Relaxed structures: Ta2Nb2W7Mo

One point defect at a time was put into Ta2Nb2W7Mo: Nb vacancy (14-fold site); W vacancy (next to 4 Ta and 4 W). The perfect cell has 36 atoms. Its lattice was held, and the atoms relaxed.

A neutral Nb vacancy (14-fold site) in Ta2Nb2W7Mo (P3m1), 36-atom cell, relaxed in r2SCAN:
{"group": "P31m", "cell": {"a": 7.853, "c": 11.094}, "sites": [["Mo", "3c", 0, 0.6697, 0.9989], ["Nb", "1a", 0, 0, 0.4108], ["Nb", "2b", "1/3", "2/3", 0.1627], ["Nb", "2b", "1/3", "2/3", 0.4167], ["Ta", "1a", 0, 0, 0.6716], ["Ta", "2b", "1/3", "2/3", 0.6708], ["Ta", "3c", 0, 0.3331, 0.3297], ["W", "1a", 0, 0, 0.9212], ["W", "2b", "1/3", "2/3", 0.9182], ["W", "3c", 0, 0.3264, 0.0804], ["W", "3c", 0, 0.332, 0.5859], ["W", "3c", 0, 0.3338, 0.8359], ["W", "3c", 0, 0.6668, 0.7547], ["W", "3c", 0, 0.6671, 0.5015], ["W", "3c", 0, 0.6708, 0.245]]}

A neutral Nb vacancy (14-fold site) in Ta2Nb2W7Mo (P3m1), 36-atom cell, relaxed in PBEsol:
{"group": "P31m", "cell": {"a": 7.805, "c": 11.04}, "sites": [["Mo", "3c", 0, 0.6689, 0.999], ["Nb", "1a", 0, 0, 0.4113], ["Nb", "2b", "1/3", "2/3", 0.1629], ["Nb", "2b", "1/3", "2/3", 0.4166], ["Ta", "1a", 0, 0, 0.671], ["Ta", "2b", "1/3", "2/3", 0.6704], ["Ta", "3c", 0, 0.3332, 0.33], ["W", "1a", 0, 0, 0.9215], ["W", "2b", "1/3", "2/3", 0.9183], ["W", "3c", 0, 0.3266, 0.0808], ["W", "3c", 0, 0.3321, 0.5857], ["W", "3c", 0, 0.3334, 0.8361], ["W", "3c", 0, 0.6667, 0.7545], ["W", "3c", 0, 0.6671, 0.5012], ["W", "3c", 0, 0.6705, 0.2449]]}

A neutral W vacancy (next to 4 Ta and 4 W) in Ta2Nb2W7Mo (P3m1), 36-atom cell, relaxed in r2SCAN:
{"group": "P31m", "cell": {"a": 7.853, "c": 11.094}, "sites": [["Mo", "3c", 0, 0.3349, 0.9976], ["Nb", "3c", 0, 0.6681, 0.4193], ["Nb", "3c", 0, 0.6686, 0.1635], ["Ta", "1a", 0, 0, 0.3389], ["Ta", "2b", "1/3", "2/3", 0.332], ["Ta", "3c", 0, 0.6803, 0.6675], ["W", "1a", 0, 0, 0.0769], ["W", "1a", 0, 0, 0.8343], ["W", "2b", "1/3", "2/3", 0.077], ["W", "2b", "1/3", "2/3", 0.5874], ["W", "2b", "1/3", "2/3", 0.832], ["W", "3c", 0, 0.3331, 0.2482], ["W", "3c", 0, 0.3355, 0.7539], ["W", "3c", 0, 0.3398, 0.5043], ["W", "3c", 0, 0.6677, 0.9145]]}

A neutral W vacancy (next to 4 Ta and 4 W) in Ta2Nb2W7Mo (P3m1), 36-atom cell, relaxed in PBEsol:
{"group": "P31m", "cell": {"a": 7.805, "c": 11.04}, "sites": [["Mo", "3c", 0, 0.3348, 0.9978], ["Nb", "3c", 0, 0.6678, 0.419], ["Nb", "3c", 0, 0.6684, 0.1636], ["Ta", "1a", 0, 0, 0.339], ["Ta", "2b", "1/3", "2/3", 0.3324], ["Ta", "3c", 0, 0.6798, 0.667], ["W", "1a", 0, 0, 0.0776], ["W", "1a", 0, 0, 0.8342], ["W", "2b", "1/3", "2/3", 0.0776], ["W", "2b", "1/3", "2/3", 0.5873], ["W", "2b", "1/3", "2/3", 0.8323], ["W", "3c", 0, 0.333, 0.2482], ["W", "3c", 0, 0.3357, 0.7537], ["W", "3c", 0, 0.3389, 0.5039], ["W", "3c", 0, 0.6678, 0.9148]]}
